Trigonal SrCa2Te3 from first principles

SrCa2Te3 was modelled from SrCa2S3 (P-3m1) by replacing S by Te.

How was it computed?
VASP relaxed the cell in r2SCAN, with PBE PAW potentials (Ca_sv, Sr_sv, Te), a 450 eV cutoff, Gaussian smearing of 0.02 eV. That geometry also served for the hybrid HSE06 (VASP).

Computing times, on virtual CPUs of a shared Intel Xeon server
Method | k-points | One run
r2SCAN (VASP) | 7×7×2 | not given
GLLB-SC (GPAW) | 7×7×2 | 2.8 min on 2 CPUs
mBJ (VASP) | 7×7×2 | not given
DD-RSH-CAM (VASP) | 4×4×1 | not given
HSE06 (VASP) | 5×5×2 | not given
One run is the wall time to compute the 6-atom cell from scratch, at fixed geometry with those k-points, plus any analysis of its bands, orbitals and charges, which differs between methods. One run of DD-RSH-CAM (VASP) leaves out the run for its permittivity. Semilocal runs correct the energies, forces and stresses of HSE06 (VASP) for a coarse k-mesh, and a single run's time leaves them out.

Spin-orbit coupling is left out of the gap, though the crystal holds Te. A mobility here is the drift mobility that phonons alone allow, with no impurities, defects or alloy disorder; a Hall mobility can be 0.6 to 2 times that. It is from the Boltzmann equation at the r2SCAN geometry, with bands fitted to a separate HSE06 run and spin–orbit coupling added. The phonons and couplings are PBEsol's, as the program for them takes no meta-GGA. The phonons are adjusted to match the speeds of sound and zone-centre vibrations of r2SCAN (VASP), and PBEsol's permittivity is lowered by a rule tuned to measured ones. In tests with r2SCAN the mobility was 0.7 to 1.2 times the highest measured one for the purest crystals (Si, Ge, GaAs and InP). Across 33 crystals this ratio was typically 1.3, as it was with PBEsol, and between 0.8 and 5 in four cases out of five. A change of under about 10% can be numerical. The HSE06 k-mesh is coarse, which can put its gap about 0.05 eV off.

Where are the atoms?
The crystal is trigonal (P-3m1). Its primitive cell in fractional coordinates:
a, b, c = 4.593, 4.593, 11.259 Å; α, β, γ = 90°, 90°, 120°
Te 0 0 0.5
Te 0.3333 0.6667 0.8223
Te 0.6667 0.3333 0.1777
Ca 0.3333 0.6667 0.3383
Ca 0.6667 0.3333 0.6617
Sr 0 0 0

What does the calculation predict?
Method | Band gap (eV) | Formation energy (eV/atom) | Volume per atom (Å³) | Electron mobility at 300 K (mean over directions), in cm²/(V s)
r2SCAN | 2.00 | −1.956 | 34.28 | 75.8
HSE06 | 2.37 | n/a | n/a | n/a

In r2SCAN the gap is indirect; the valence edge is mainly Te p; the conduction edge is mainly Ca d and Sr d. GLLB-SC in the program GPAW disagrees on the band gap, giving 3.26 eV. GAM in the program VASP disagrees on the formation energy, giving −1.278 eV/atom.

What is known of its stability?
At 0 K, r2SCAN finds no imaginary vibration at the zone centre.